Relaxed structures: MnFeNi2

Biaxial strain was applied to MnFeNi2 in the (001) plane. Positive strain is tensile. Indices refer to the conventional cell of the ordered crystal (Pmmm). On the tetragonal axes of the simpler crystal in which Mn and Fe aren't told apart, (001) is of the type {100}. The atoms and the rest of the lattice relaxed, so that the only stress is the imposed one.

MnFeNi2 (Pmmm), +0.8% biaxial strain in the (001) plane, spin-polarized, not the ground state, relaxed in PBEsol (VASP):
{"group": "Pmmm", "cell": {"a": 2.461, "b": 3.578, "c": 4.882}, "sites": [["Fe", "1a", 0, 0, 0], ["Mn", "1c", 0, 0, 0.5], ["Ni", "2t", 0.5, 0.5, 0.2503]]}

MnFeNi2 (Pmmm), +1.6% biaxial strain in the (001) plane, spin-polarized, not the ground state, relaxed in PBEsol (VASP):
{"group": "Pmmm", "cell": {"a": 2.481, "b": 3.607, "c": 4.87}, "sites": [["Fe", "1a", 0, 0, 0], ["Mn", "1c", 0, 0, 0.5], ["Ni", "2t", 0.5, 0.5, 0.2499]]}

MnFeNi2 (Pmmm), +2.4% biaxial strain in the (001) plane, spin-polarized, not the ground state, relaxed in PBEsol (VASP):
{"group": "Pmmm", "cell": {"a": 2.5, "b": 3.635, "c": 4.858}, "sites": [["Fe", "1a", 0, 0, 0], ["Mn", "1c", 0, 0, 0.5], ["Ni", "2t", 0.5, 0.5, 0.2495]]}

MnFeNi2 (Pmmm), +2.4% biaxial strain in the (001) plane, other dimensions held, spin-polarized, not the ground state, relaxed in PBEsol (VASP):
{"group": "Pmmm", "cell": {"a": 2.5, "b": 3.635, "c": 4.9}, "sites": [["Fe", "1a", 0, 0, 0], ["Mn", "1c", 0, 0, 0.5], ["Ni", "2t", 0.5, 0.5, 0.2494]]}
